Hf2MoWN4 (P-6m2)

Hf2MoWN4 was modelled from HfMoN2 (P-6m2; itself made from HfN by substitution) by making a 1 + 1 superlattice of Mo and W (0001) planes.

How was it computed?
VASP relaxed the cell in PBE, with PBE PAW potentials (N, Mo_sv, Hf_pv, W_sv), a 520 eV cutoff, Gaussian smearing of 0.1 eV. A copy was also relaxed with the machine-learned potential PET-MAD-S 1.6 and PBEsol (Quantum ESPRESSO).

Computing times, on virtual CPUs of a shared server
Method | k-points | One run
PBE (VASP) | 14×14×3 | not given
PBEsol (Quantum ESPRESSO) | 14×14×3 | 1.8 min on 8 CPUs
r2SCAN (Quantum ESPRESSO) | 14×14×3 | 18 min on 12 CPUs
PET-MAD-S 1.6 | n/a | under 1 s on 1 CPU
One run is the wall time to compute the 8-atom cell from scratch, at fixed geometry with those k-points, plus any analysis of its bands, orbitals and charges, which differs between methods.

The density of states is a broadened average over interpolated bands, and can be 20% or more from the value at the Fermi level itself.

Where are the atoms?
The crystal is hexagonal (P-6m2). Its primitive cell in JSON:
{"lattice_angstrom": [[2.9873, 0.0, 0.0], [-1.4936, 2.5871, 0.0], [0.0, 0.0, 11.2921]], "species": ["N", "N", "N", "N", "W", "Mo", "Hf", "Hf"], "fractional": [[0.0, 0.0, 0.3821], [0.0, 0.0, 0.8852], [0.0, 0.0, 0.1148], [0.0, 0.0, 0.6179], [0.3333, 0.6667, 0.0], [0.3333, 0.6667, 0.5], [0.6667, 0.3333, 0.2535], [0.6667, 0.3333, 0.7465]]}

What is known of its stability?
At 0 K, PET-MAD-S 1.6 finds it unstable, with imaginary vibration in a supercell of 32 atoms (down to 32i cm⁻¹).

What does the calculation predict?
Method | Formation energy (eV/atom) | Volume per atom (Å³) | Bulk modulus (GPa) | Density of states within 0.4 eV of E_F (states/eV per atom)
PBE | −0.813 | 10.91 | n/a | 0.45
PET-MAD-S 1.6 | −1.026 | 10.61 | 259 | n/a
PBEsol | −1.016 | 10.59 | n/a | 0.44

It has no band gap in PBE, and the states at the Fermi level are mainly Hf d and Mo d.